Relaxed structures from a DFT study of Ba on In's site in InAs (F-43m)

They can include metastable forms and reference structures, such as a clean host or a free molecule. Learned potentials proposed many of the starting structures, and made any amorphous part.

A periodic cell (As27BaIn26, charge -1), relaxed in r2SCAN+rVV10:
54
Lattice="9.1235 0 -9.1235 0 9.1235 -9.1235 9.1235 9.1235 0" pbc="T T T"
As 10.45 10.47 -16.918
As 13.542 13.617 -16.718
As 16.151 16.152 -16.135
In 12.113 9.28 -15.26
In 15.197 12.246 -15.187
In 12.217 15.301 -15.15
In 9.157 6.026 -15.03
As 10.648 13.623 -13.823
As 10.666 7.684 -13.676
As 7.633 10.74 -13.697
As 13.689 10.677 -13.681
As 13.673 16.957 -13.698
As 16.721 13.65 -13.56
In 9.111 9.19 -12.162
In 12.181 12.248 -12.175
In 15.143 15.32 -12.233
In 12.16 6.153 -12.138
In 15.267 9.288 -12.1
In 9.057 3.02 -12.036
As 11.207 16.177 -11.203
As 7.592 7.652 -10.657
As 10.654 10.713 -10.651
As 13.813 13.65 -10.655
As 10.642 4.604 -10.631
As 13.697 7.683 -10.643
As 4.549 10.739 -10.613
As 7.601 13.76 -10.643
As 16.911 10.519 -10.458
In 6.211 3.02 -9.19
Ba 9.063 17.122 -9.159
In 12.023 2.981 -9.063
In 3.221 6.03 -9.102
In 15.022 6.002 -9.124
In 9.127 6.143 -9.12
In 6.088 9.19 -9.138
In 12.169 9.194 -9.104
In 9.127 12.221 -9.121
As 7.615 4.604 -7.606
As 4.571 7.684 -7.584
As 10.657 7.659 -7.589
As 7.598 10.714 -7.593
As 13.701 10.757 -7.64
As 10.653 13.765 -7.604
In 9.184 2.985 -6.221
In 6.114 0.139 -6.124
In 3.054 3.112 -6.072
In 6.108 6.154 -6.089
In 9.144 9.195 -6.077
As 4.566 4.646 -4.558
As 7.601 7.685 -4.551
As 10.608 10.76 -4.547
In 9.114 6.005 -3.222
In 3.001 0.14 -3.014
In 6.075 3.104 -3.047

A periodic cell (As27BaIn26, charge +1), relaxed in r2SCAN+rVV10:
54
Lattice="9.1235 0 -9.1235 0 9.1235 -9.1235 9.1235 9.1235 0" pbc="T T T"
As 10.365 10.445 -16.976
As 13.508 13.4 -16.75
As 15.852 16.432 -15.874
In 12.063 9.248 -15.335
In 8.979 6.01 -14.856
As 13.994 16.481 -14.014
As 10.617 7.685 -13.692
As 13.659 10.556 -13.687
As 10.646 13.592 -13.742
As 7.689 10.865 -13.547
As 16.734 13.398 -13.525
In 12.15 6.159 -12.171
In 12.179 12.126 -12.198
In 9.104 9.143 -12.124
In 15.306 9.245 -12.09
In 15.281 15.078 -12.121
As 11.074 16.756 -11.08
As 10.659 4.558 -10.684
As 7.607 7.574 -10.658
As 4.681 10.705 -10.728
As 13.718 13.591 -10.665
As 13.668 7.682 -10.638
As 10.601 10.72 -10.624
As 7.649 13.987 -10.523
As 16.939 10.443 -10.392
In 3.187 6.153 -9.258
In 6.208 3.011 -9.204
In 6.118 9.142 -9.159
In 9.123 6.037 -9.14
In 12.108 9.146 -9.126
In 9.099 12.265 -9.107
In 14.841 6.005 -9.004
Ba 8.922 16.917 -8.945
As 13.526 10.87 -7.713
As 10.507 13.992 -7.66
As 7.582 4.582 -7.602
As 10.64 7.575 -7.631
As 4.566 7.678 -7.63
As 7.627 10.669 -7.632
In 9.183 3.008 -6.227
In 2.945 3.319 -6.154
In 12.105 5.959 -6.176
In 6.096 6.178 -6.105
In 9.154 9.138 -6.124
In 6.054 12.087 -6.07
In 6.017 0.631 -6.04
As 10.725 10.695 -4.689
As 4.561 4.682 -4.58
As 7.621 7.674 -4.576
In 3.384 0.149 -3.381
In 9.254 6.152 -3.197
In 6.141 3.322 -2.96
In 0.09 2.82 -2.896
In 2.879 2.831 -0.107

A periodic cell (As27BaIn26, atomic moments summing to 0.6 μB), relaxed in r2SCAN+rVV10:
54
Lattice="9.1235 0 -9.1235 0 9.1235 -9.1235 9.1235 9.1235 0" pbc="T T T"
As 10.378 10.47 -16.95
As 13.492 13.476 -16.726
As 15.955 16.147 -15.973
In 12.075 9.252 -15.32
In 15.175 12.146 -15.192
In 9.075 5.951 -14.944
As 10.658 13.621 -13.769
As 13.78 16.723 -13.802
As 10.633 7.659 -13.706
As 13.666 10.592 -13.688
As 7.651 10.774 -13.651
As 16.712 13.487 -13.524
In 6.101 6.078 -12.175
In 12.166 6.149 -12.173
In 9.113 9.158 -12.167
In 12.18 12.168 -12.196
In 15.298 9.257 -12.094
As 11.003 16.668 -11.014
As 10.653 4.588 -10.669
As 7.607 7.619 -10.665
As 4.622 10.733 -10.682
As 13.748 13.632 -10.684
As 13.698 7.658 -10.64
As 10.632 10.695 -10.65
As 7.65 13.864 -10.61
As 16.917 10.499 -10.41
In 6.193 3.041 -9.191
In 3.18 6.123 -9.232
In 6.102 9.171 -9.162
In 14.922 5.932 -9.084
In 9.129 6.097 -9.139
In 12.154 9.16 -9.128
In 9.12 12.228 -9.129
Ba 8.867 17.034 -8.957
As 13.634 10.786 -7.676
As 10.595 13.876 -7.67
As 7.598 4.613 -7.609
As 10.65 7.623 -7.621
As 4.565 7.681 -7.632
As 7.613 10.691 -7.623
In 9.17 3.02 -6.213
In 6.072 0.292 -6.098
In 3.018 3.218 -6.143
In 12.153 6.075 -6.111
In 6.101 6.187 -6.105
In 9.155 9.173 -6.107
As 4.574 4.663 -4.589
As 7.626 7.681 -4.569
As 10.678 10.737 -4.637
In 3.229 0.163 -3.238
In 9.223 6.111 -3.191
In 6.124 3.208 -3.032
In 0.03 2.905 -2.903
In 2.872 2.892 -0.044

A periodic cell (As27BaIn26, atomic moments summing to 0.6 μB), relaxed in r2SCAN+rVV10:
54
Lattice="9.1235 0 -9.1235 0 9.1235 -9.1235 9.1235 9.1235 0" pbc="T T T"
As 10.41 10.492 -16.957
As 13.54 13.563 -16.703
As 16.089 16.257 -16.08
In 12.087 9.273 -15.305
In 15.196 12.186 -15.188
In 9.093 5.998 -14.957
As 10.673 13.609 -13.805
As 10.642 7.689 -13.693
As 13.686 10.625 -13.692
As 13.726 16.805 -13.712
As 7.644 10.785 -13.644
As 16.713 13.555 -13.529
In 6.085 6.122 -12.174
In 12.161 6.169 -12.161
In 9.112 9.182 -12.155
In 12.189 12.189 -12.191
In 15.299 9.273 -12.087
In 9.123 2.958 -12.016
As 11.137 16.454 -11.123
As 10.656 4.608 -10.653
As 7.612 7.637 -10.652
As 13.806 13.6 -10.674
As 13.689 7.686 -10.642
As 10.641 10.715 -10.643
As 4.625 10.773 -10.63
As 7.65 13.872 -10.607
As 16.95 10.485 -10.411
In 6.222 3 -9.166
In 3.256 6.058 -9.178
In 12.028 2.969 -9.111
In 14.964 6.008 -9.087
In 9.134 6.116 -9.126
In 6.119 9.19 -9.148
In 12.154 9.182 -9.111
In 9.135 12.251 -9.126
Ba 9.047 17.026 -9.045
As 7.604 4.616 -7.607
As 10.657 7.638 -7.605
As 4.579 7.696 -7.619
As 7.627 10.717 -7.612
As 13.646 10.78 -7.642
As 10.618 13.868 -7.643
In 9.167 3.007 -6.221
In 3.029 3.205 -6.109
In 12.185 6.131 -6.072
In 6.107 6.184 -6.098
In 9.162 9.189 -6.101
In 6.054 0.266 -6.047
As 4.574 4.677 -4.571
As 7.626 7.694 -4.569
As 10.649 10.764 -4.605
In 9.188 6.063 -3.242
In 3.155 0.228 -3.128
In 6.12 3.215 -3.02

A periodic cell (As64BaIn63, charge +1), relaxed in r2SCAN+rVV10:
128
Lattice="-12.1647 0 12.1647 0 12.1647 12.1647 -12.1647 12.1647 0" pbc="T T T"
In -6.142 3.202 3.015
In -9.18 6.242 3.007
In -3.064 0.564 3.057
In -12.277 9.008 3.371
As -4.553 4.629 4.551
As -7.6 7.669 4.553
As -10.646 10.688 4.553
As -13.582 13.872 4.668
In -5.913 0.054 5.916
In -9.064 3.056 6.034
In -3.016 3.201 6.139
In -6.073 6.143 6.072
In -9.137 9.146 6.092
In -6.083 12.136 6.083
In -12.172 12.157 6.106
In -9.123 15.187 6.069
In -12.083 5.899 6.197
As -16.646 13.692 7.547
As -7.569 4.58 7.57
As -10.63 7.58 7.6
As -4.554 7.668 7.6
As -13.678 10.609 7.598
As -7.626 10.664 7.623
As -10.667 13.714 7.613
As -13.657 16.855 7.673
In -8.867 0.075 8.868
In -6.033 3.059 9.066
In -9.117 6.057 9.118
In -18.203 9.115 9.106
In -12.146 9.097 9.127
In -6.093 9.148 9.132
In -15.174 12.156 9.111
In -9.14 12.202 9.135
In -6.068 15.188 9.122
In -12.167 15.251 9.139
In -3.008 6.242 9.18
As -10.626 4.52 10.628
As -13.665 7.579 10.636
As -7.598 7.582 10.63
As -16.696 10.641 10.624
As -10.634 10.638 10.634
As -4.555 10.689 10.644
As -19.703 13.708 10.593
As -13.668 13.688 10.632
As -16.666 16.736 10.587
As -7.617 13.716 10.662
As -10.663 16.794 10.661
As -13.664 19.988 10.749
In -21.204 9.179 12.048
In -6.197 5.901 12.084
In -12.146 6.043 12.147
In -18.193 6.087 12.147
In -15.177 9.116 12.145
In -9.127 9.097 12.146
In -18.224 12.164 12.131
In -15.196 15.202 12.148
In -12.152 12.159 12.153
In -6.111 12.158 12.165
In -21.384 15.057 12.15
In -9.142 15.252 12.164
In -12.186 18.327 12.183
In -3.375 9.01 12.278
Ba -12.442 23.143 12.442
As -22.986 13.518 13.531
As -4.674 13.873 13.577
As -19.844 16.587 13.649
As -13.675 4.547 13.676
As -16.711 7.626 13.674
As -10.635 7.578 13.666
As -13.67 10.643 13.671
As -7.598 10.61 13.676
As -19.766 10.681 13.667
As -16.713 13.683 13.665
As -10.631 13.688 13.668
As -13.66 16.72 13.661
As -7.674 16.855 13.655
As -16.893 19.507 13.704
As -10.748 19.985 13.663
As -14.588 22.441 14.589
In -21.334 12.259 15.12
In -24.21 15.202 15.108
In -15.173 6.108 15.174
In -12.145 9.115 15.178
In -18.238 9.166 15.178
In -15.185 12.175 15.186
In -9.11 12.157 15.174
In -18.268 15.154 15.199
In -12.146 15.203 15.197
In -15.216 18.141 15.22
In -21.274 18.203 15.157
In -18.308 21.168 15.162
As -16.459 22.595 16.459
As -7.544 13.69 16.648
As -13.674 7.626 16.713
As -10.623 10.641 16.696
As -16.708 10.66 16.709
As -19.781 13.643 16.731
As -13.664 13.684 16.714
As -16.74 16.644 16.74
As -22.784 16.717 16.705
As -10.585 16.735 16.667
As -19.781 19.696 16.73
As -13.701 19.507 16.895
In -12.147 6.086 18.193
In -9.106 9.115 18.201
In -15.179 9.165 18.238
In -12.131 12.164 18.224
In -18.242 18.186 18.242
In -15.201 15.153 18.268
In -15.164 21.166 18.309
As -19.556 22.77 19.556
As -10.593 13.707 19.704
As -22.775 19.739 19.718
As -13.668 10.682 19.766
As -16.73 13.641 19.783
As -13.65 16.587 19.843
As -19.769 16.69 19.769
As -16.731 19.695 19.783
In -12.048 9.179 21.201
In -15.118 12.261 21.337
In -21.271 18.239 21.271
In -15.157 18.204 21.275
In -12.149 15.061 21.384
As -22.502 22.86 22.499
As -16.704 16.716 22.786
As -19.719 19.739 22.776
As -13.527 13.519 22.987
In -15.107 15.201 24.211

A periodic cell (As64BaIn63, atomic moments summing to 0.6 μB), relaxed in r2SCAN+rVV10:
128
Lattice="-12.1647 0 12.1647 0 12.1647 12.1647 -12.1647 12.1647 0" pbc="T T T"
In -6.095 3.087 3.042
In -9.137 6.166 3.019
In -3.134 0.175 3.132
In -12.187 8.988 3.255
As -4.557 4.594 4.559
As -7.597 7.639 4.561
As -10.643 10.669 4.557
As -13.65 13.751 4.587
In -0.012 6.032 6.026
In -6.079 0.007 6.078
In -9.107 3.074 6.051
In -3.044 3.084 6.097
In -6.08 6.108 6.081
In -9.143 9.126 6.089
In -6.092 12.12 6.091
In -12.188 12.154 6.088
In -9.126 15.182 6.075
As -7.592 4.581 7.596
As -10.65 7.586 7.609
As -4.562 7.643 7.598
As -13.695 10.631 7.604
As -7.629 10.636 7.627
As -16.722 13.696 7.588
As -10.665 13.69 7.606
As -13.692 16.763 7.626
In -8.973 0.115 8.973
In -6.049 3.075 9.11
In -15.189 6.068 9.12
In -9.13 6.073 9.133
In -3.019 6.17 9.134
In -18.225 9.107 9.12
In -12.164 9.116 9.126
In -6.088 9.132 9.143
In -15.206 12.175 9.11
In -9.136 12.189 9.136
In -12.171 15.222 9.128
In -6.074 15.184 9.126
In -9.114 18.224 9.115
As -10.638 4.535 10.642
As -13.674 7.591 10.644
As -16.713 10.642 10.631
As -10.642 10.642 10.645
As -4.552 10.671 10.646
As -19.727 13.729 10.64
As -13.683 13.686 10.641
As -16.687 16.755 10.624
As -7.604 7.589 10.652
As -7.605 13.692 10.664
As -10.654 16.746 10.655
As -13.65 19.879 10.674
In -21.168 9.104 12.088
In -18.238 12.163 12.141
In -18.333 18.128 12.141
In -18.192 6.041 12.176
In -12.161 6.05 12.16
In -3.258 8.986 12.195
In -15.192 9.123 12.153
In -9.127 9.112 12.166
In -12.159 12.165 12.163
In -6.09 12.155 12.186
In -21.362 15.121 12.19
In -15.202 15.211 12.157
In -9.125 15.224 12.171
In -12.173 18.28 12.17
Ba -12.35 23.311 12.331
As -22.933 13.571 13.568
As -4.587 13.752 13.649
As -10.672 19.874 13.649
As -13.682 4.543 13.684
As -16.716 7.612 13.68
As -10.643 7.586 13.677
As -13.678 10.646 13.683
As -7.605 10.631 13.695
As -19.771 10.671 13.68
As -16.722 13.689 13.671
As -10.637 13.689 13.684
As -19.821 16.636 13.684
As -13.675 16.734 13.679
As -7.624 16.766 13.692
As -16.866 19.613 13.717
As -14.345 22.264 14.351
In -21.334 12.247 15.148
In -24.259 15.171 15.137
In -15.186 6.092 15.188
In -18.244 9.147 15.187
In -12.15 9.12 15.194
In -15.193 12.182 15.196
In -9.108 12.177 15.206
In -18.263 15.166 15.215
In -12.154 15.213 15.205
In -21.284 18.224 15.188
In -15.218 18.202 15.221
In -18.263 21.27 15.223
As -13.677 7.611 16.721
As -10.629 10.643 16.714
As -16.712 10.65 16.713
As -19.772 13.643 16.74
As -13.669 13.689 16.725
As -7.585 13.698 16.722
As -22.799 16.694 16.7
As -16.737 16.678 16.736
As -10.624 16.755 16.695
As -19.769 19.731 16.726
As -16.748 22.812 16.745
As -13.713 19.618 16.864
In -15.185 9.149 18.246
In -9.123 9.102 18.223
In -12.14 12.163 18.239
In -18.25 18.211 18.249
In -15.22 15.164 18.261
In -12.145 18.131 18.337
In -15.224 21.273 18.259
As -10.638 13.73 19.728
As -22.79 19.686 19.696
As -19.719 22.774 19.715
As -13.678 10.672 19.775
As -16.74 13.641 19.775
As -13.69 16.639 19.819
As -19.768 16.691 19.768
As -16.727 19.735 19.767
In -12.083 9.103 21.168
In -15.144 12.251 21.336
In -12.188 15.132 21.356
As -22.454 22.662 22.456
As -16.702 16.701 22.8
As -19.697 19.691 22.788
As -13.568 13.586 22.93
In -15.14 15.177 24.258

A periodic cell (As64BaIn63, charge +1), relaxed in r2SCAN+rVV10:
128
Lattice="-12.1647 0 12.1647 0 12.1647 12.1647 -12.1647 12.1647 0" pbc="T T T"
In -6.143 3.21 3.018
In -9.188 6.244 3.01
In -3.066 0.569 3.066
In -12.281 9 3.373
As -4.554 4.636 4.554
As -7.602 7.666 4.551
As -10.654 10.687 4.551
As -13.586 13.881 4.666
In -5.905 0.081 5.904
In -9.068 3.054 6.034
In -3.018 3.21 6.142
In -6.079 6.145 6.078
In -9.137 9.148 6.087
In -6.08 12.13 6.08
In -12.17 12.165 6.107
In -9.122 15.186 6.069
In -12.083 5.896 6.2
As -16.635 13.696 7.549
As -7.567 4.574 7.568
As -10.627 7.578 7.595
As -4.552 7.666 7.601
As -13.674 10.613 7.596
As -7.623 10.658 7.623
As -10.665 13.713 7.616
As -13.66 16.858 7.676
In -8.868 0.048 8.868
In -6.033 3.053 9.068
In -9.113 6.053 9.114
In -18.206 9.119 9.105
In -12.142 9.095 9.122
In -6.087 9.148 9.138
In -15.174 12.153 9.116
In -9.135 12.197 9.133
In -6.07 15.186 9.122
In -12.166 15.254 9.14
In -3.011 6.245 9.187
As -10.627 4.519 10.627
As -13.665 7.58 10.631
As -7.595 7.578 10.627
As -16.703 10.642 10.626
As -10.631 10.635 10.63
As -19.709 13.699 10.586
As -13.664 13.685 10.628
As -16.665 16.733 10.585
As -4.551 10.686 10.654
As -7.617 13.712 10.663
As -10.665 16.794 10.665
As -13.664 19.986 10.741
In -21.213 9.184 12.034
In -6.2 5.895 12.084
In -12.142 6.049 12.142
In -18.198 6.085 12.147
In -15.18 9.116 12.142
In -9.122 9.095 12.142
In -18.233 12.166 12.135
In -21.374 15.064 12.148
In -15.194 15.2 12.143
In -12.15 12.156 12.15
In -6.108 12.165 12.169
In -9.141 15.253 12.165
In -12.185 18.333 12.185
In -3.373 8.998 12.28
Ba -12.478 23.255 12.476
As -22.95 13.536 13.564
As -4.666 13.881 13.585
As -13.67 4.552 13.669
As -16.712 7.622 13.671
As -10.631 7.581 13.665
As -13.668 10.639 13.667
As -7.596 10.613 13.674
As -19.769 10.67 13.663
As -16.711 13.681 13.662
As -10.628 13.684 13.664
As -19.837 16.591 13.659
As -13.656 16.718 13.656
As -7.678 16.857 13.659
As -16.886 19.496 13.704
As -10.743 19.987 13.664
As -14.626 22.431 14.624
In -21.322 12.242 15.129
In -24.209 15.213 15.11
In -18.317 21.152 15.143
In -15.172 6.108 15.172
In -12.141 9.116 15.18
In -18.237 9.161 15.176
In -15.183 12.171 15.184
In -9.115 12.152 15.174
In -18.266 15.148 15.198
In -12.143 15.2 15.194
In -15.222 18.12 15.221
In -21.275 18.205 15.16
As -16.435 22.546 16.434
As -7.549 13.697 16.634
As -13.671 7.622 16.711
As -10.627 10.642 16.704
As -16.705 10.656 16.705
As -19.779 13.64 16.734
As -13.661 13.682 16.711
As -16.747 16.639 16.747
As -22.784 16.72 16.711
As -10.585 16.733 16.665
As -19.781 19.7 16.731
As -13.704 19.497 16.885
In -12.147 6.086 18.198
In -9.105 9.119 18.206
In -15.176 9.161 18.237
In -12.134 12.166 18.233
In -18.246 18.19 18.246
In -15.197 15.148 18.267
In -15.143 21.152 18.317
As -19.532 22.775 19.532
As -10.585 13.699 19.709
As -22.775 19.74 19.72
As -13.663 10.67 19.769
As -16.734 13.64 19.778
As -13.659 16.591 19.837
As -19.773 16.691 19.771
As -16.732 19.7 19.781
In -12.033 9.184 21.214
In -15.13 12.242 21.321
In -21.274 18.241 21.274
In -15.16 18.205 21.275
In -12.148 15.063 21.374
As -22.526 22.878 22.527
As -16.712 16.72 22.783
As -19.72 19.74 22.775
As -13.565 13.536 22.949
In -15.111 15.215 24.208

A periodic cell (As64BaIn63, atomic moments summing to 0.5 μB), relaxed in r2SCAN+rVV10:
128
Lattice="-12.1647 0 12.1647 0 12.1647 12.1647 -12.1647 12.1647 0" pbc="T T T"
In -6.096 3.087 3.041
In -9.136 6.16 3.019
In -3.142 0.161 3.141
In -12.186 8.986 3.254
As -4.557 4.591 4.559
As -7.599 7.638 4.56
As -10.641 10.668 4.554
As -13.656 13.747 4.582
In -0.011 6.032 6.024
In -6.078 0.015 6.077
In -9.11 3.079 6.05
In -3.041 3.085 6.098
In -6.079 6.108 6.08
In -9.139 9.131 6.089
In -6.089 12.124 6.089
In -12.186 12.157 6.087
In -9.126 15.185 6.074
In -12.15 5.974 6.174
As -7.593 4.581 7.595
As -10.646 7.59 7.606
As -4.559 7.64 7.599
As -13.692 10.632 7.606
As -7.623 10.64 7.625
As -16.719 13.698 7.594
As -10.66 13.687 7.605
As -13.688 16.763 7.628
In -8.974 0.115 8.974
In -6.048 3.079 9.113
In -9.128 6.076 9.131
In -3.019 6.163 9.136
In -18.23 9.111 9.117
In -12.164 9.114 9.127
In -6.085 9.135 9.141
In -15.205 12.173 9.115
In -9.135 12.182 9.136
In -12.169 15.219 9.129
In -6.073 15.186 9.127
In -9.112 18.222 9.113
As -10.638 4.538 10.64
As -13.678 7.588 10.643
As -7.603 7.591 10.647
As -16.716 10.639 10.632
As -10.643 10.639 10.645
As -4.55 10.671 10.645
As -19.731 13.73 10.639
As -13.682 13.686 10.643
As -16.691 16.759 10.632
As -7.604 13.688 10.66
As -10.654 16.746 10.654
As -13.65 19.875 10.666
In -21.156 9.097 12.09
In -18.24 12.162 12.143
In -18.338 18.136 12.148
In -18.189 6.038 12.175
In -12.161 6.054 12.161
In -3.258 8.982 12.19
In -15.194 9.12 12.154
In -9.126 9.111 12.165
In -12.161 12.162 12.164
In -6.087 12.157 12.186
In -21.365 15.124 12.191
In -15.202 15.212 12.159
In -9.127 15.221 12.169
In -12.171 18.282 12.17
Ba -12.345 23.343 12.324
As -22.923 13.573 13.583
As -10.664 19.873 13.65
As -13.683 4.547 13.684
As -16.718 7.611 13.682
As -10.642 7.587 13.679
As -13.68 10.64 13.682
As -7.606 10.632 13.692
As -19.77 10.669 13.683
As -16.722 13.685 13.673
As -10.641 13.687 13.683
As -4.582 13.749 13.655
As -19.823 16.639 13.688
As -13.676 16.735 13.678
As -7.626 16.764 13.687
As -16.862 19.616 13.723
As -14.339 22.267 14.34
In -24.265 15.173 15.138
In -15.188 6.09 15.19
In -18.241 9.146 15.19
In -12.153 9.118 15.196
In -21.326 12.244 15.155
In -15.194 12.176 15.196
In -9.113 12.174 15.206
In -18.262 15.169 15.213
In -12.156 15.213 15.205
In -21.284 18.226 15.192
In -15.221 18.198 15.224
In -18.263 21.276 15.223
As -13.681 7.61 16.72
As -16.712 10.65 16.714
As -10.632 10.64 16.717
As -19.769 13.648 16.741
As -13.671 13.686 16.724
As -7.592 13.701 16.718
As -22.799 16.693 16.7
As -16.739 16.678 16.74
As -10.631 16.759 16.695
As -19.768 19.737 16.728
As -16.755 22.805 16.753
As -13.719 19.62 16.86
In -15.187 9.147 18.244
In -9.118 9.109 18.229
In -12.142 12.163 18.242
In -15.214 15.169 18.262
In -18.25 18.215 18.251
In -15.223 21.277 18.26
As -10.639 13.732 19.732
As -22.786 19.68 19.69
As -19.712 22.781 19.711
As -13.68 10.67 19.773
As -16.741 13.648 19.77
As -13.692 16.643 19.821
As -19.766 16.691 19.767
As -16.729 19.739 19.766
In -12.087 9.095 21.156
In -15.152 12.247 21.327
In -15.194 18.232 21.285
In -12.19 15.132 21.36
As -22.445 22.642 22.446
As -16.701 16.698 22.798
As -19.691 19.683 22.786
As -13.584 13.584 22.919
In -15.14 15.179 24.264

A periodic cell (As64BaIn63, atomic moments summing to 0.5 μB), relaxed in r2SCAN+rVV10:
128
Lattice="-12.1647 0 12.1647 0 12.1647 12.1647 -12.1647 12.1647 0" pbc="T T T"
In -6.01 6.004 0.014
In -6.1 3.073 3.047
In -9.137 6.15 3.027
In -3.136 0.152 3.136
In -12.191 9.001 3.243
As -4.561 4.582 4.563
As -7.6 7.632 4.564
As -10.644 10.668 4.556
As -13.659 13.74 4.587
In -0.012 6.006 6.013
In -9.113 3.07 6.062
In -3.046 3.074 6.101
In -6.081 6.101 6.084
In -9.142 9.13 6.087
In -6.085 12.124 6.086
In -18.242 12.166 6.082
In -12.187 12.156 6.09
In -9.12 15.177 6.071
In -12.149 5.974 6.176
As -7.598 4.579 7.603
As -10.65 7.592 7.61
As -4.561 7.633 7.603
As -13.696 10.633 7.608
As -7.622 10.636 7.621
As -16.727 13.694 7.597
As -10.66 13.688 7.604
As -13.694 16.754 7.628
In -8.996 0.133 9.001
In -6.056 3.072 9.118
In -9.134 6.075 9.136
In -3.025 6.152 9.14
In -12.169 9.115 9.13
In -6.088 9.131 9.14
In -15.209 12.174 9.118
In -9.134 12.18 9.132
In -12.17 15.215 9.127
In -6.07 15.176 9.121
In -9.111 18.215 9.112
As -10.644 4.537 10.646
As -13.68 7.587 10.648
As -16.719 10.636 10.634
As -10.645 10.642 10.645
As -4.558 10.669 10.643
As -13.685 13.687 10.645
As -16.699 16.752 10.636
As -7.608 7.593 10.652
As -19.736 13.732 10.658
As -7.605 13.688 10.659
As -10.652 16.741 10.653
As -13.654 19.863 10.671
In -21.127 9.052 12.113
In -18.239 12.158 12.146
In -12.164 6.054 12.166
In -3.242 9.006 12.191
In -15.199 9.116 12.159
In -9.129 9.116 12.17
In -12.165 12.162 12.165
In -6.092 12.156 12.186
In -21.371 15.13 12.203
In -15.203 15.212 12.163
In -9.128 15.215 12.17
In -18.338 18.141 12.152
In -12.168 18.271 12.169
Ba -12.239 23.27 12.256
As -22.944 13.563 13.559
As -13.684 4.54 13.686
As -16.721 7.599 13.682
As -10.646 7.589 13.683
As -13.684 10.642 13.685
As -7.607 10.633 13.698
As -19.773 10.667 13.685
As -16.725 13.687 13.675
As -10.643 13.686 13.687
As -4.588 13.738 13.66
As -19.825 16.644 13.692
As -13.678 16.736 13.683
As -7.627 16.752 13.695
As -16.851 19.627 13.711
As -10.668 19.86 13.656
As -14.271 22.329 14.273
In -21.342 12.248 15.147
In -24.274 15.155 15.132
In -15.192 6.081 15.194
In -18.244 9.137 15.19
In -12.158 9.117 15.201
In -15.196 12.18 15.199
In -9.115 12.175 15.212
In -18.263 15.172 15.215
In -12.159 15.212 15.207
In -21.29 18.228 15.199
In -15.222 18.209 15.224
In -18.256 21.273 15.22
As -13.68 7.6 16.723
As -16.711 10.642 16.713
As -10.631 10.636 16.722
As -19.769 13.639 16.733
As -13.672 13.687 16.729
As -7.593 13.693 16.731
As -22.801 16.671 16.688
As -16.736 16.68 16.739
As -10.63 16.75 16.705
As -19.766 19.737 16.728
As -16.75 22.806 16.753
As -13.708 19.625 16.855
In -15.189 9.138 18.246
In -12.143 12.158 18.241
In -21.279 21.271 18.234
In -15.214 15.172 18.266
In -18.248 18.214 18.25
In -15.219 21.271 18.259
As -10.654 13.73 19.74
As -22.787 19.657 19.672
As -19.728 22.79 19.731
As -13.684 10.668 19.775
As -16.73 13.638 19.772
As -13.688 16.641 19.829
As -19.762 16.684 19.764
As -16.725 19.735 19.77
In -12.112 9.055 21.129
In -15.146 12.248 21.345
In -15.197 18.225 21.292
In -18.232 21.27 21.281
In -12.2 15.126 21.376
As -22.363 22.516 22.365
As -16.685 16.668 22.804
As -19.669 19.655 22.789
As -13.555 13.557 22.95
In -15.129 15.15 24.276

A periodic cell (As27BaIn26, atomic moments summing to 0.5 μB), relaxed in r2SCAN+rVV10:
54
Lattice="9.1235 0 -9.1235 0 9.1235 -9.1235 9.1235 9.1235 0" pbc="T T T"
In 15.202 15.285 -18.146
As 10.437 10.474 -16.993
As 13.656 13.68 -16.762
As 16.78 16.838 -16.756
In 12.011 9.216 -15.304
In 9.028 6.175 -15.175
In 6.143 9.151 -15.233
In 15.181 12.203 -15.213
As 10.659 13.487 -13.908
As 13.59 10.674 -13.785
As 13.774 16.723 -13.782
As 10.628 7.642 -13.678
As 7.58 10.686 -13.653
As 16.674 13.736 -13.7
In 9.162 14.936 -12.383
In 3.233 9.126 -12.223
In 9.113 9.156 -12.16
In 15.074 9.279 -12.169
In 12.153 12.17 -12.174
In 9.024 3.185 -12.097
In 6.069 6.11 -12.136
In 12.14 6.167 -12.105
In 6.089 12.216 -12.094
As 11.363 15.982 -11.21
As 16.423 10.97 -10.671
As 10.632 4.621 -10.598
As 7.599 7.627 -10.629
As 13.685 7.67 -10.6
As 4.572 10.674 -10.578
As 10.634 10.67 -10.626
As 13.617 13.736 -10.636
As 7.63 13.753 -10.59
In 12.068 3.011 -9.06
In 9.105 6.128 -9.078
In 6.105 9.139 -9.091
In 12.158 9.186 -9.075
In 9.141 12.191 -9.094
In 5.925 3.193 -8.955
In 3.069 6.055 -8.87
As 10.635 7.646 -7.561
As 7.617 10.667 -7.56
As 7.577 4.639 -7.524
As 4.595 7.664 -7.508
As 13.614 10.691 -7.481
As 10.586 13.677 -7.463
In 9.081 2.878 -6.252
In 12.174 6.083 -6.103
In 9.134 9.158 -6.018
In 2.987 3.052 -5.908
In 6.089 6.141 -5.948
As 4.544 4.609 -4.466
As 7.634 7.669 -4.417
As 10.58 10.635 -4.372
Ba 9.13 8.641 -1.053
